HfWZr4Ti2N8 (I4/mmm)

HfWZr4Ti2N8 was built from HfZr2TiN4 (P4/mmm; itself made from TiN by substitution) by replacing 50% of the Hf by W in an ordered pattern.

Structure relaxed by PBE in the program Quantum ESPRESSO. Relaxed separately: the machine-learned potential PET-OMat-S.

Computing times, on virtual CPUs of a shared server
Method | k-points | One run
PBE (Quantum ESPRESSO) | 7×7×7 | 4.3 min on 16 CPUs
r2SCAN (VASP) | 7×7×7 | not given
PET-OMat-S | n/a | under 1 s on 1 CPU
One run is the wall time to compute the 16-atom cell from scratch, at fixed geometry with those k-points, plus any analysis of its bands, orbitals and charges, which differs between methods.

The density of states is a broadened average over interpolated bands, and can be 20% or more from the value at the Fermi level itself.

The crystal is tetragonal (I4/mmm). Its primitive cell in fractional coordinates:
a, b, c = 6.34, 6.34, 6.34 Å; α, β, γ = 90.01°, 60°, 60°
N 0.9993 0.0003 0.5003
N 0.0007 0.4997 0.9997
N 0 0 0
N 0 0.5 0.5
N 0.5 0.4977 0.9977
N 0.5 0.0023 0.5023
N 0.5 0.0003 0.9997
N 0.5 0.4997 0.5003
Ti 0 0.25 0.25
Ti 0 0.75 0.75
Zr 0.5 0.75 0.75
Zr 0.5 0.25 0.25
Zr 0 0.75 0.25
Zr 0 0.25 0.75
W 0.5 0.75 0.25
Hf 0.5 0.25 0.75

Property | PBE | PET-OMat-S
Formation energy (eV/atom) | −1.485 | −1.542
Volume per atom (Å³) | 11.26 | 11.26
Bulk modulus (GPa) | n/a | 261
Density of states within 0.4 eV of E_F (states/eV per atom) | 0.41 | n/a

It has no band gap in PBE.

At 0 K, PET-OMat-S finds it unstable, with imaginary vibration at the zone centre (down to 120i cm⁻¹). Its PBE energy of mixing from HfZr2TiN4 and WZr2TiN4 in the P4/mmm structure is −18 meV/atom.